Relaxed structures: GaGeSb

One point defect at a time was put into GaGeSb: Ge vacancy; Sb-on-Ge antisite; Sb vacancy. The perfect cell has 24 atoms. Its lattice was held, and the atoms relaxed.

GaGeSb (P-3m1), relaxed in PBEsol:
{"group": "P-3m1", "cell": {"a": 4.224, "c": 10.4}, "sites": [["Ga", "2c", 0, 0, 0.1177], ["Ge", "2d", "1/3", "2/3", 0.4649], ["Sb", "2d", "1/3", "2/3", 0.2107]]}

A neutral Ge vacancy in GaGeSb (P-3m1), 24-atom cell, relaxed in PBEsol:
{"group": "P3m1", "cell": {"a": 8.447, "c": 10.4}, "sites": [["Ga", "1c", "2/3", "1/3", 0.1182], ["Ga", "1c", "2/3", "1/3", 0.8767], ["Ga", "3d", 0.1517, 0.3035, 0.1275], ["Ga", "3d", 0.1597, 0.3193, 0.8853], ["Ge", "1b", "1/3", "2/3", 0.5394], ["Ge", "3d", 0.3181, 0.1591, 0.5123], ["Ge", "3d", 0.5006, 0.0012, 0.4636], ["Sb", "1a", 0, 0, 0.2896], ["Sb", "1b", "1/3", "2/3", 0.8035], ["Sb", "3d", 0.0058, 0.5029, 0.2082], ["Sb", "3d", 0.331, 0.1655, 0.7722]]}

A neutral Sb-on-Ge antisite in GaGeSb (P-3m1), 24-atom cell, relaxed in PBEsol:
{"group": "P3m1", "cell": {"a": 8.447, "c": 10.4}, "sites": [["Ga", "1c", "2/3", "1/3", 0.1197], ["Ga", "1c", "2/3", "1/3", 0.8858], ["Ga", "3d", 0.1675, 0.335, 0.8806], ["Ga", "3d", 0.1692, 0.3384, 0.1156], ["Ge", "1b", "1/3", "2/3", 0.534], ["Ge", "3d", 0.0033, 0.5016, 0.4649], ["Ge", "3d", 0.3551, 0.1776, 0.5383], ["Sb", "1a", 0, 0, 0.198], ["Sb", "1a", 0, 0, 0.4687], ["Sb", "1b", "1/3", "2/3", 0.7871], ["Sb", "3d", 0.335, 0.1675, 0.7916], ["Sb", "3d", 0.5002, 0.0005, 0.2112]]}

A neutral Sb vacancy in GaGeSb (P-3m1), 24-atom cell, relaxed in PBEsol:
23
Lattice="4.2237 -7.3157 0 4.2237 7.3157 0 0 0 10.4001" pbc="T T T"
Ga 6.266 -3.623 1.23
Ga 4.381 0.099 1.168
Ga 6.324 3.464 1.169
Ga 0.363 -0.216 1.528
Sb 4.231 -4.955 2.253
Sb 6.401 -1.195 2.253
Sb 4.153 2.474 2.287
Ge 1.948 -1.13 4.256
Ge 4.177 -4.805 4.908
Ge 6.245 -1.223 4.908
Ge 4.151 2.475 4.965
Ge 4.014 -2.323 5.431
Ge 2.026 1.16 5.495
Ge 4.228 4.974 5.495
Ge 6.302 1.233 5.633
Sb 4.204 -2.433 8.118
Sb 2.082 1.219 8.176
Sb 4.204 4.895 8.176
Sb 6.419 1.166 8.369
Ga 6.317 -3.652 9.148
Ga 2.101 -3.62 9.117
Ga 4.182 -0.017 9.117
Ga 0.127 -0.079 9.382
